Ti4Fe8SnC3 (Pm-3m)

Ti4Fe8SnC3 was built from TiFe2Sn (Fm-3m) by replacing 75% of the Sn by C in an ordered pattern.

The DFT code relaxed the cell in LDA, with the DFT code's soft PAW datasets, plane waves to 420 eV, Gaussian smearing of 0.1 eV. A copy was also relaxed with the machine-learned potential PET-OMat-S and r2SCAN.

Computing times, on virtual CPUs of a shared Intel Xeon (Granite Rapids) server
Method | k-points | One run
LDA | 5×5×5 | 36 s on 1 CPU
r2SCAN | 5×5×5 | 26 s on 1 CPU
PET-OMat-S | n/a | under 1 s on 1 CPU
One run is the wall time to compute the 16-atom cell from scratch, at fixed geometry with those k-points, plus any analysis of its bands, orbitals and charges, which differs between methods.

A machine-learned potential finds that this structure, once disturbed, distorts and gains at least 474 meV per atom. The density of states is a broadened average over interpolated bands, and can be 20% or more from the value at the Fermi level itself. The properties listed below are for a state with no moment on Fe. The formation energy's elemental references include diamond-cubic C. A review of the runs doubts the density of states, as the average over energy may be centred away from the program's own Fermi level.

Property | LDA | PET-OMat-S | r2SCAN
Formation energy (eV/atom) | 0.239 | 0.391 | 0.631
Volume per atom (Å³) | 10.18 | 10.86 | 10.64
Bulk modulus (GPa) | n/a | n/a | 242
Density of states within 0.4 eV of E_F (states/eV per atom) | 0.40 | n/a | 0.20

It has no band gap in LDA, and the states at the Fermi level are mainly Fe d.

At 0 K, LDA finds it unstable, with imaginary vibration at the zone centre (down to 277i cm⁻¹). In LDA it is unstable against its elements.

The crystal is cubic (Pm-3m). Its primitive cell in extended XYZ format, in Å:
16
Lattice="0 5.4618 0 0 0 5.4618 5.4618 0 0" pbc="T T T"
Ti 0 0 0
Ti 2.731 0 2.731
Ti 2.731 2.731 0
Ti 0 2.731 2.731
Fe 4.154 4.039 4.039
Fe 1.308 4.039 1.423
Fe 1.308 1.423 4.039
Fe 4.154 1.423 1.423
Fe 1.308 1.423 1.423
Fe 4.154 1.423 4.039
Fe 4.154 4.039 1.423
Fe 1.308 4.039 4.039
C 2.731 2.731 2.731
C 0 2.731 0
C 0 0 2.731
Sn 2.731 0 0